MgMn4O9 (P4/n)

The starting structure is that of CaV4O9 (P4/n), with V replaced by Mn, and Ca replaced by Mg.

Method
VASP relaxed the atoms and the lattice in PBE+U, with PBE PAW potentials (O, Mg, Mn_pv), a 520 eV cutoff, Gaussian smearing of 0.05 eV, U = 3.9 eV on Mn d and 3×3×5 k-points along the computed cell's own vectors. r2SCAN was run once at that geometry, with no U, from the same starting spins. The spins are collinear and spin–orbit coupling is left out, so no moment has an orbital part. An atom's moment is the part within a sphere round it, so the atoms' moments needn't add up to the cell's. In a test, such moments on V to Ni lay typically 0.2 to 0.4 μB from measured ordered moments. In a test, a search of spin orders like the one below ended with antiparallel spins for three in four known antiferromagnets, and with parallel ones for seven in eight ferromagnets.

Computing times, on virtual CPUs of a shared Intel Xeon server
Method | k-points | Work | Runs | Total CPU time
PBE+U (VASP) | 3×3×5 | 1 cell of 28 atoms, relaxed | 33 | 10 h
r2SCAN (VASP) | 3×3×5 | 1 cell of 28 atoms, fixed geometry | 1 | 38 min
A total includes any relaxation, mostly from another method's geometry, and further runs for band edges, spin states, other properties or references, whose cells and meshes can differ.

A machine-learned potential finds that the relaxed structure, once disturbed, distorts and gains about 5 meV per atom or more. The atoms moved far, or the cell changed much in shape, as it relaxed. So its bonds may not be those of the starting structure. In a metal, r2SCAN tends to overstate moments. The PBE+U formation energy is against the pure elements, each relaxed by the same method but with no U on Mn. It includes the fitted corrections of Wang et al. (2021) that the Materials Project uses: −0.687 eV for each O and −1.668 eV for each Mn. In a test on known compounds, such values lay typically 0.05 eV per atom from measured enthalpies, and over 0.18 in one case of ten. It doesn't show whether the crystal is stable against other compounds.

Structure
The crystal is tetragonal (P4/n). Its 28-atom cell in extended XYZ format, in Å:
28
Lattice="7.5862 0 0 0 7.5862 0 0 0 4.9211" pbc="T T T"
O 0 0 2.461
O 3.793 3.793 2.461
O 5.629 0.621 0.104
O 4.414 5.751 0.104
O 3.172 1.835 0.104
O 1.958 6.966 0.104
O 5.751 3.172 4.817
O 6.966 5.629 4.817
O 0.621 1.958 4.817
O 1.835 4.414 4.817
O 0.725 2.257 2.392
O 6.05 3.068 2.392
O 1.536 4.518 2.392
O 6.861 5.329 2.392
O 4.518 6.05 2.529
O 5.329 0.725 2.529
O 2.257 6.861 2.529
O 3.068 1.536 2.529
Mg 0 3.793 1.036
Mg 3.793 0 3.885
Mn 0.854 6.04 3.621
Mn 1.546 0.854 1.3
Mn 5.339 4.648 3.621
Mn 4.648 2.247 1.3
Mn 6.732 1.546 3.621
Mn 2.247 2.939 3.621
Mn 2.939 5.339 1.3
Mn 6.04 6.732 1.3

Spin moments in μB, in the same order of atoms:
PBE+U: −0.46 −0.46 −0.26 −0.26 −0.26 −0.26 −0.26 −0.26 −0.26 −0.26 −0.43 −0.43 −0.43 −0.43 −0.43 −0.43 −0.43 −0.43 0.02 0.02 3.79 3.79 3.79 3.79 3.79 3.79 3.79 3.79
r2SCAN: −0.36 −0.36 −0.14 −0.14 −0.14 −0.14 −0.14 −0.14 −0.14 −0.14 −0.31 −0.31 −0.31 −0.31 −0.31 −0.31 −0.31 −0.31 0.02 0.02 3.48 3.48 3.48 3.48 3.48 3.48 3.48 3.48

Results
Net spin moment of the 28-atom cell: PBE+U gives 24.00 μB, r2SCAN gives 24.00 μB
Formation energy: PBE+U gives −1.745 eV/atom
Volume: PBE+U gives 10.11 Å³ per atom

In PBE+U the state given has antiparallel spins that don't cancel, and no gap or one of under 0.1 eV. Its spins started with sizes of 5 μB on Mn. The crystal was first relaxed from a start with parallel spins, and two other patterns of signs were then tried at that geometry. The first state is the one given. The nearest other had antiparallel spins that cancel, and lay 248 meV per atom of Mn above it. An order that wasn't tried may lie lower. The relaxation kept the symmetry of the atoms and their starting spins. Any distortions of under 0.02 Å were then averaged out.